Relaxed structures: AuCu3

In AuCu3, every Cu atom was replaced by Ti, Zn or Ag. Each began in the structure of AuCu3, and the atoms and the lattice relaxed within its symmetry.

AuZn3 (Pm-3m), held on the lattice of AuCu3, relaxed in PBEsol:
{"group": "Pm-3m", "cell": {"a": 3.714}, "sites": [["Au", "1a", 0, 0, 0], ["Zn", "3c", 0, 0.5, 0.5]]}
